Relaxed structures: Al2PAs

In Al2PAs, one As atom in 12 (site 2 of 2) was replaced by Ge or Te. All runs used one cell of 48 atoms, in which the atoms and the lattice relaxed.

Ge substituting for As (site 2 of 2) in Al2PAs (Cm), 1 in 12, relaxed in PBE:
48
Lattice="5.3991 5.9248 6.8122 5.3991 -5.9248 6.8122 7.7958 -5.9248 -6.8099" pbc="T T T"
Al 7.228 -3.955 -3.447
P 9.579 -7.9 -2.981
P 9.579 -3.95 -2.981
Al 10.145 -1.97 -1.755
Al 10.15 -5.925 -1.743
As 5.986 -3.947 -1.297
Al 13.151 -7.911 0.053
Al 13.151 -3.939 0.053
Al 6.55 -1.967 0.051
Al 13.141 0 0.074
As 9.002 -5.925 0.442
As 8.997 -1.964 0.433
Ge 2.383 0 0.375
Al 9.642 -7.91 1.747
Al 9.642 -3.94 1.747
Al 3.056 -1.93 1.809
Al 9.617 0 1.779
P 12.009 -7.904 2.148
P 12.009 -3.946 2.148
P 5.424 -1.976 2.162
P 11.976 0 2.161
Al 12.643 -5.925 3.355
Al 6.053 -3.954 3.371
Al 12.627 -1.97 3.366
Al 6.043 0 3.376
P 8.409 -7.904 3.786
P 14.996 -5.925 3.797
P 8.409 -3.946 3.786
P 8.388 0 3.832
Al 8.962 -5.925 5.042
Al 15.544 -3.955 5.057
Al 8.96 -1.987 5.05
Al 8.96 1.987 5.05
As 11.402 -5.925 5.492
As 4.776 -3.952 5.499
As 11.385 -1.978 5.515
As 4.788 0 5.516
As 4.776 3.952 5.499
Al 11.949 -3.958 6.863
Al 11.959 0 6.861
As 14.396 -3.961 7.246
As 7.804 -2.004 7.246
As 7.804 2.004 7.246
Al 8.455 -3.995 8.621
Al 8.455 0 8.576
P 10.824 -3.948 8.974
P 10.817 0 8.961
Al 11.453 -1.971 10.183

Te substituting for As (site 2 of 2) in Al2PAs (Cm), 1 in 12, relaxed in PBE:
48
Lattice="5.3928 5.9714 6.791 5.3928 -5.9714 6.791 7.7958 -5.9714 -6.7958" pbc="T T T"
Al 7.222 -3.974 -3.45
P 9.567 -7.962 -2.965
P 9.567 -3.981 -2.965
Al 10.128 -1.982 -1.76
Al 10.147 -5.971 -1.747
As 5.988 -3.984 -1.299
Al 6.559 -2.003 0.044
Al 12.919 0 0.004
Al 13.138 -7.959 0.055
Al 13.138 -3.984 0.055
As 8.999 -5.971 0.437
As 8.998 -1.985 0.439
Te 2.404 0 0.435
Al 9.641 -7.964 1.733
Al 9.641 -3.979 1.733
Al 9.606 0 1.765
Al 3.093 -2.169 1.875
P 12 -7.96 2.145
P 12 -3.983 2.145
P 5.44 -1.994 2.158
P 11.969 0 2.166
Al 12.639 -5.971 3.334
Al 6.041 -3.996 3.342
Al 12.615 -1.997 3.341
Al 6.035 0 3.372
P 8.393 -7.984 3.777
P 14.985 -5.971 3.789
P 8.393 -3.959 3.777
P 8.38 0 3.814
Al 9.072 -5.971 4.832
Al 15.52 -3.989 5.031
Al 8.959 -1.986 5.03
Al 8.959 1.986 5.03
As 11.423 -5.971 5.496
As 4.766 -3.953 5.474
As 11.381 -1.988 5.492
As 4.778 0 5.505
As 4.766 3.953 5.474
Al 11.952 -3.968 6.835
Al 11.954 0 6.83
As 14.391 -3.987 7.23
As 7.792 -1.968 7.215
As 7.792 1.968 7.215
Al 8.44 0 8.551
Al 8.486 -3.803 8.666
P 10.833 -3.977 8.949
P 10.806 0 8.927
Al 11.434 -1.975 10.133
